Computed properties of Hg2Be3S2Te3 (Imm2)

This crystal was built from Hg2Zn3S2Te3 (Imm2; itself made from ZnTe by substitution) by replacing Zn by Be.

How was it computed?
r2SCAN: meta-GGA DFT, gave the structure
HSE06: hybrid DFT, relaxed for itself
PBEsol: plane-wave DFT, relaxed for itself
PET-MAD-S 1.6: machine-learned potential, relaxed for itself

Computing times, on virtual CPUs of a shared Intel Xeon server
Method | k-points | One run
r2SCAN | 7×7×7 | 3.8 min on 1 CPU
PBEsol | 7×7×7 | 2.7 min on 1 CPU
HSE06 | 4×4×4 | 2 min on 2 CPUs
HISS | 4×4×4 | 2.4 min on 2 CPUs
PET-MAD-S 1.6 | n/a | under 1 s on 1 CPU
One run is the wall time to compute the 10-atom cell from scratch, at fixed geometry with those k-points, plus any analysis of its bands, orbitals and charges, which differs between methods. Semilocal runs correct the energies, forces and stresses of HSE06 and HISS for a coarse k-mesh, and a single run's time leaves them out.

A machine-learned potential finds that this structure, once disturbed, distorts and gains at least 9 meV per atom. Spin-orbit coupling is left out of the properties listed below, though the crystal holds Hg and Te. The formation energy's elemental references include the S8 molecule. The HSE06 k-mesh is coarse, which can put its gap about 0.05 eV off.

Where are the atoms?
The crystal is orthorhombic (Imm2). Its primitive cell in extended XYZ format, in Å:
10
Lattice="0 0 4.0184 -3.9594 0 0 1.9797 -14.8207 2.0092" pbc="T T T"
S 0 -7.695 2.009
S 0 -12.607 2.009
Be -1.98 -11.583 2.009
Be 0 -8.76 4.018
Be -1.98 -6.612 2.009
Te -1.98 -10.178 4.018
Te -1.98 -5.232 4.018
Te 0 -1.354 2.009
Hg 0 -3.274 4.018
Hg 0 -14.218 4.018

What does the calculation predict?
Property | r2SCAN | HSE06 | PBEsol | PET-MAD-S 1.6
Band gap (eV) | 0.42 | 0.83 | 0.08 | n/a
Formation energy (eV/atom) | −0.420 | −0.437 | −0.340 | −0.436
Volume per atom (Å³) | 23.58 | 23.37 | 22.94 | 23.59
Highest phonon at Γ (cm⁻¹) | 521 | n/a | 516 | 514

In r2SCAN the gap is direct; the valence edge is mainly Te p. The hybrid HISS in a DFT program disagrees on the band gap, giving 1.18 eV.

What is known of its stability?
At 0 K, r2SCAN finds a vibration that is very soft or unstable.